Relaxed structures: CdSiAs2

One point defect at a time was put into CdSiAs2: As vacancy; Cd-on-As antisite; Cd vacancy. The perfect cell has 32 atoms. Its lattice was held, and the atoms relaxed.

CdSiAs2 (P-4m2), relaxed in PBEsol:
{"group": "P-4m2", "cell": {"a": 3.955, "c": 6.078}, "sites": [["As", "2g", 0, 0.5, 0.7249], ["Cd", "1a", 0, 0, 0], ["Si", "1c", 0.5, 0.5, 0.5]]}

A neutral As vacancy in CdSiAs2 (P-4m2), 32-atom cell, relaxed in r2SCAN:
31
Lattice="7.9094 0 6.1449 0 7.9094 6.1449 0 -7.9094 6.1449" pbc="T T T"
As 0 -1.666 1.658
Cd 0 1.119 1.661
As 2.103 -0.021 4.439
Cd 4.209 -0.079 6.04
Cd 0 -4.067 6.07
Cd 0 -0.025 6.068
Cd 3.894 3.894 6.117
Cd 0 4.172 6.088
As 0 2.053 7.72
As 0 -2.111 7.758
As 3.986 -2.015 7.815
As 3.799 1.872 7.782
As 3.924 5.894 7.815
Si 2.151 -6.006 9.065
Si 5.759 1.903 9.065
Si 1.979 -2.014 9.169
Si 5.94 -2.005 9.211
Si 1.884 1.887 9.161
Si 1.97 5.905 9.211
As 1.97 -4.019 10.475
As 5.9 -4.05 10.541
As 2.01 3.86 10.541
As 5.94 3.89 10.475
As 1.595 -0.06 10.579
As 5.807 -0.021 10.583
Cd 3.701 -0.079 12.185
Cd 4.016 3.894 12.262
As 4.112 1.872 13.927
Si 5.931 -2.014 15.314
Si 6.026 1.887 15.305
As 6.315 -0.06 16.724

A neutral As vacancy in CdSiAs2 (P-4m2), 32-atom cell, relaxed in PBEsol:
31
Lattice="7.9091 0 6.0781 0 7.9091 6.0781 0 -7.9091 6.0781" pbc="T T T"
Cd 0 1.111 1.54
As 0 -1.646 1.617
Si 1.961 -1.994 3.04
As 2.101 -0.006 4.405
Cd 4.228 -0.077 5.957
Cd 0 -0.033 6.006
Cd 0 4.185 6.018
Cd 0 -4.221 6.102
Cd 3.905 3.893 6.05
As 0 -2.13 7.641
As 0 2.064 7.613
As 3.989 -2.008 7.718
As 3.799 1.865 7.685
As 3.921 5.902 7.718
Si 2.126 -6.004 8.948
Si 5.784 1.905 8.948
Si 1.967 -2.002 9.068
Si 5.948 -1.994 9.118
Si 1.876 1.9 9.073
As 1.971 -4.017 10.368
As 5.939 3.892 10.368
As 5.928 -4.04 10.458
As 1.54 -0.049 10.495
As 5.809 -0.006 10.483
As 1.982 3.869 10.458
Cd 3.682 -0.077 12.035
Cd 4.005 3.893 12.128
As 4.11 1.865 13.764
Si 5.943 -2.002 15.146
Si 6.033 1.9 15.151
As 6.37 -0.049 16.574

A neutral Cd-on-As antisite in CdSiAs2 (P-4m2), 32-atom cell, relaxed in r2SCAN:
{"group": "Fmm2", "cell": {"a": 15.819, "b": 15.819, "c": 12.29}, "sites": [["As", "4a", 0, 0, 0.4959], ["As", "8b", 0.25, 0.25, 0.485], ["As", "8c", 0, 0.2293, 0.9916], ["As", "8d", 0.2476, 0, 0.4862], ["As", "16e", 0.1241, 0.1254, 0.2722], ["As", "16e", 0.1298, 0.1274, 0.7559], ["Cd", "4a", 0, 0, 0.9565], ["Cd", "8c", 0, 0.0957, 0.1392], ["Cd", "8c", 0, 0.1361, 0.6216], ["Cd", "16e", 0.2425, 0.1264, 0.1227], ["Si", "8d", 0.1223, 0, 0.3828], ["Si", "8d", 0.1383, 0, 0.8631], ["Si", "16e", 0.1249, 0.2464, 0.8763]]}

A neutral Cd-on-As antisite in CdSiAs2 (P-4m2), 32-atom cell, relaxed in PBEsol:
{"group": "Fmm2", "cell": {"a": 15.818, "b": 15.818, "c": 12.156}, "sites": [["As", "4a", 0, 0, 0.4982], ["As", "8b", 0.25, 0.25, 0.4859], ["As", "8c", 0, 0.2281, 0.9938], ["As", "8d", 0.2481, 0, 0.4878], ["As", "16e", 0.1239, 0.1254, 0.2715], ["As", "16e", 0.1299, 0.1275, 0.7541], ["Cd", "4a", 0, 0, 0.9547], ["Cd", "8c", 0, 0.0948, 0.1394], ["Cd", "8c", 0, 0.1367, 0.6213], ["Cd", "16e", 0.2419, 0.1266, 0.1227], ["Si", "8d", 0.1222, 0, 0.3834], ["Si", "8d", 0.1382, 0, 0.8624], ["Si", "16e", 0.1245, 0.2461, 0.8765]]}

A neutral Cd vacancy in CdSiAs2 (P-4m2), 32-atom cell, relaxed in r2SCAN:
{"group": "I-42m", "cell": {"a": 11.186, "c": 12.29}, "sites": [["As", "8i", 0.0994, 0.0994, 0.8597], ["As", "8i", 0.1331, 0.1331, 0.3694], ["As", "16j", 0.1242, 0.3713, 0.1391], ["Cd", "2b", 0, 0, 0.5], ["Cd", "4c", 0, 0.5, 0], ["Cd", "8i", 0.2305, 0.2305, 0.9957], ["Si", "16j", 0.0005, 0.2477, 0.2533]]}

A neutral Cd vacancy in CdSiAs2 (P-4m2), 32-atom cell, relaxed in PBEsol:
{"group": "I-42m", "cell": {"a": 11.185, "c": 12.156}, "sites": [["As", "8i", 0.0962, 0.0962, 0.8616], ["As", "8i", 0.1337, 0.1337, 0.3713], ["As", "16j", 0.1245, 0.371, 0.1379], ["Cd", "2b", 0, 0, 0.5], ["Cd", "4c", 0, 0.5, 0], ["Cd", "8i", 0.229, 0.229, 0.9948], ["Si", "16j", 0.0007, 0.2471, 0.2533]]}
